Relaxed structures: LaAlO3

One point defect at a time was put into LaAlO3: O vacancy (site 2 of 2); La vacancy; O interstitial. The perfect cell has 40 atoms. Its lattice was held, and the atoms relaxed.

A neutral O interstitial in LaAlO3 (Imma), 40-atom cell, relaxed in PBEsol (VASP):
41
Lattice="5.3623 0 -5.3386 -5.3623 0 -5.3386 0 7.5385 -5.3386" pbc="T T T"
O -0.095 5.667 -13.462
Al 0.006 3.759 -13.328
O -1.237 3.757 -11.889
O 1.301 7.364 -11.94
O -2.139 6.049 -11.046
La 0.027 1.902 -10.664
La 0.154 5.649 -10.664
O 2.826 5.665 -10.584
O -3.007 5.287 -10.193
O -1.206 0.153 -9.452
O 1.289 3.844 -9.438
O -1.387 3.543 -9.259
O 3.946 3.638 -9.245
O -0.098 5.665 -8.128
La 2.719 5.67 -8.051
Al 0.056 0.035 -8.038
La -2.694 1.908 -8.017
O 0.256 1.91 -7.951
La 2.73 1.889 -8.017
Al 0.045 3.771 -8.017
La -2.625 5.686 -7.899
O -1.359 0.267 -6.826
O 1.471 3.921 -6.773
O -3.909 3.97 -6.754
O -1.397 7.508 -6.76
O -1.218 3.768 -6.589
O 1.283 7.403 -6.582
O 2.598 1.818 -5.492
Al -2.64 0.2 -5.368
La 0.03 1.887 -5.385
O -2.819 1.974 -5.445
Al 2.727 0 -5.339
Al 2.689 3.593 -5.336
Al -2.645 3.791 -5.332
La -0.001 5.658 -5.337
O -1.221 0.253 -4.084
O 1.218 3.554 -4.065
O -3.86 0.019 -3.937
O 1.461 0.003 -3.921
Al 0.029 0.021 -2.661
O 0.114 1.882 -2.466
